Computed properties of MnPtAs (P-62m)

The starting structure is that of FeNiP (P-62m), with P replaced by As and Ni replaced by Pt and Fe replaced by Mn.

How was it computed?
We optimised the atoms and lattice with plane-wave PBE in VASP, keeping the symmetry. We then ran r2SCAN (GPAW) and LDA (GPAW) on the result.

Computing times, on virtual CPUs of a shared server
Method | k-points | One run
PBE (VASP) | 6×6×9 | not given
LDA (GPAW) | 6×6×9 | 2 min on 6 CPUs
r2SCAN (GPAW) | 6×6×9 | 4.2 min on 8 CPUs
One run is the wall time to compute the 9-atom cell from scratch, at fixed geometry with those k-points, plus any analysis of its bands, orbitals and charges, which differs between methods.

A machine-learned potential finds that this structure, once disturbed, distorts and gains at least 12 meV per atom. The density of states is a broadened average over interpolated bands, and can be 20% or more from the value at the Fermi level itself. The formation energy's elemental references include antiferromagnetic fcc Mn. The spins were started parallel.

Where are the atoms?
Hexagonal, P-62m (No. 189), with a = 6.668 Å, c = 3.806 Å
Mn 3g (0, 0.5975, 1/2)
As 2c (1/3, 2/3, 0), 1b (0, 0, 1/2)
Pt 3f (0, 0.2678, 0)

What does the calculation predict?
Formation energy (eV/atom): PBE gives −0.178
Spin moment per atom (μB): PBE gives 1.27, r2SCAN gives 1.35, LDA gives 1.23
Volume per atom (Å³): PBE gives 16.28
Density of states within 0.4 eV of E_F (states/eV per atom): PBE gives 0.53, r2SCAN gives 0.36, LDA gives 0.60

It has no band gap in PBE, and the states at the Fermi level are mainly Mn d and Pt d. In GPAW, PBE gives a formation energy of −0.137 eV/atom.